Relaxed structures: AgScSe2

In AgScSe2, every Ag atom was replaced by K, Cu or Au. Each began in the structure of AgScSe2, and the atoms and the lattice relaxed within its symmetry.

AgScSe2 (P3m1), relaxed in PBEsol (GPAW):
{"group": "P3m1", "cell": {"a": 3.927, "c": 6.872}, "sites": [["Ag", "1a", 0, 0, 0.0204], ["Sc", "1b", "1/3", "2/3", 0.4505], ["Se", "1a", 0, 0, 0.6544], ["Se", "1c", "2/3", "1/3", 0.2261]]}

AgScSe2 (P3m1), relaxed in PBEsol+U (VASP):
{"group": "P3m1", "cell": {"a": 3.931, "c": 6.869}, "sites": [["Ag", "1a", 0, 0, 0.0209], ["Sc", "1b", "1/3", "2/3", 0.4505], ["Se", "1a", 0, 0, 0.6547], ["Se", "1c", "2/3", "1/3", 0.2255]]}

KScSe2 (P3m1), unstable to distortion according to a learned potential, relaxed in PBEsol (GPAW):
{"group": "P3m1", "cell": {"a": 3.968, "c": 8.118}, "sites": [["K", "1a", 0, 0, 0.006], ["Sc", "1b", "1/3", "2/3", 0.4542], ["Se", "1a", 0, 0, 0.6256], ["Se", "1c", "2/3", "1/3", 0.2656]]}

KScSe2 (P3m1), unstable to distortion according to a learned potential, relaxed in PBEsol+U (VASP):
{"group": "P3m1", "cell": {"a": 3.973, "c": 8.131}, "sites": [["K", "1a", 0, 0, 0.006], ["Sc", "1b", "1/3", "2/3", 0.4542], ["Se", "1a", 0, 0, 0.6255], ["Se", "1c", "2/3", "1/3", 0.2658]]}

KScSe2 (P3m1), unstable to distortion according to a learned potential, relaxed in r2SCAN (VASP):
{"group": "P3m1", "cell": {"a": 4.021, "c": 8.195}, "sites": [["K", "1a", 0, 0, 0.0059], ["Sc", "1b", "1/3", "2/3", 0.4544], ["Se", "1a", 0, 0, 0.6249], ["Se", "1c", "2/3", "1/3", 0.2662]]}

CuScSe2 (P3m1), relaxed in PBEsol (GPAW):
{"group": "P3m1", "cell": {"a": 3.889, "c": 6.211}, "sites": [["Cu", "1a", 0, 0, 0.0542], ["Sc", "1b", "1/3", "2/3", 0.4425], ["Se", "1a", 0, 0, 0.6714], ["Se", "1c", "2/3", "1/3", 0.1834]]}

CuScSe2 (P3m1), relaxed in PBEsol+U (VASP):
{"group": "P3m1", "cell": {"a": 3.87, "c": 6.287}, "sites": [["Cu", "1a", 0, 0, 0.0479], ["Sc", "1b", "1/3", "2/3", 0.4448], ["Se", "1a", 0, 0, 0.6718], ["Se", "1c", "2/3", "1/3", 0.187]]}

AuScSe2 (P3m1), unstable to distortion according to a learned potential, relaxed in PBEsol (GPAW) (doubtful):
{"group": "P3m1", "cell": {"a": 3.996, "c": 6.63}, "sites": [["Au", "1a", 0, 0, 0.0282], ["Sc", "1b", "1/3", "2/3", 0.4458], ["Se", "1a", 0, 0, 0.6542], ["Se", "1c", "2/3", "1/3", 0.2232]]}

AuScSe2 (P3m1), unstable to distortion according to a learned potential, relaxed in PBEsol+U (VASP):
{"group": "P3m1", "cell": {"a": 4.004, "c": 6.584}, "sites": [["Au", "1a", 0, 0, 0.0306], ["Sc", "1b", "1/3", "2/3", 0.4451], ["Se", "1a", 0, 0, 0.6551], ["Se", "1c", "2/3", "1/3", 0.2206]]}

AuScSe2 (P3m1), unstable to distortion according to a learned potential, relaxed in r2SCAN (VASP):
{"group": "P3m1", "cell": {"a": 3.976, "c": 6.897}, "sites": [["Au", "1a", 0, 0, 0.0121], ["Sc", "1b", "1/3", "2/3", 0.4518], ["Se", "1a", 0, 0, 0.6571], ["Se", "1c", "2/3", "1/3", 0.2304]]}

AuScSe2 (P3m1), held on the lattice of AgScSe2, relaxed in PBEsol (GPAW):
{"group": "P3m1", "cell": {"a": 3.927, "c": 6.872}, "sites": [["Au", "1a", 0, 0, 0.0168], ["Sc", "1b", "1/3", "2/3", 0.4496], ["Se", "1a", 0, 0, 0.6575], ["Se", "1c", "2/3", "1/3", 0.2275]]}

AuScSe2 (P3m1), held on the lattice of AgScSe2, relaxed in PBEsol+U (VASP):
{"group": "P3m1", "cell": {"a": 3.931, "c": 6.869}, "sites": [["Au", "1a", 0, 0, 0.0169], ["Sc", "1b", "1/3", "2/3", 0.4497], ["Se", "1a", 0, 0, 0.6588], ["Se", "1c", "2/3", "1/3", 0.226]]}

AuScSe2 (P3m1), held on the lattice of AgScSe2, relaxed in r2SCAN (VASP):
{"group": "P3m1", "cell": {"a": 3.956, "c": 7.045}, "sites": [["Au", "1a", 0, 0, 0.0062], ["Sc", "1b", "1/3", "2/3", 0.4536], ["Se", "1a", 0, 0, 0.6583], ["Se", "1c", "2/3", "1/3", 0.2334]]}
